Pd10Sn2TeSe3 (Amm2)

Pd10Sn2TeSe3 was modelled from Pd5SnTe2 (I4/mmm) by replacing 75% of the Te by Se in an ordered pattern.

How was it computed?
The geometry is from r2SCAN+D3(BJ) (VASP, 450 eV cutoff) under symmetry constraints.

Computing times, on virtual CPUs of a shared Intel Xeon server
Method | k-points | One run
r2SCAN+D3(BJ) (VASP) | 6×6×6 | 3.1 min on 8 CPUs
One run is the wall time to compute the 16-atom cell from scratch, at fixed geometry with those k-points, plus any analysis of its bands, orbitals and charges, which differs between methods.

The density of states is a broadened average over interpolated bands, and can be 20% or more from the value at the Fermi level itself.

What does the calculation predict?
Formation energy (eV/atom): r2SCAN+D3(BJ) gives −0.426
Volume per atom (Å³): r2SCAN+D3(BJ) gives 18.43
Density of states within 0.4 eV of E_F (states/eV per atom): r2SCAN+D3(BJ) gives 0.42

It has no band gap in r2SCAN+D3(BJ), and the states at the Fermi level are mainly Pd d.

Where are the atoms?
The crystal is orthorhombic, Amm2 (No. 38), with a = 5.633 Å, b = 5.634 Å, c = 18.579 Å. Its sites are Pd 2a (0, 0, 0.9984), 2b (1/2, 0, 0.5001), 8f (0.249, 0.249, 0.1065), 8f (0.250, 0.250, 0.3921); Sn 2a (0, 0, 0.4993), 2b (1/2, 0, 0.9990); Se 2a (0, 0, 0.1883), 2b (1/2, 0, 0.3106), 2a (0, 0, 0.8109); Te 2b (1/2, 0, 0.6989).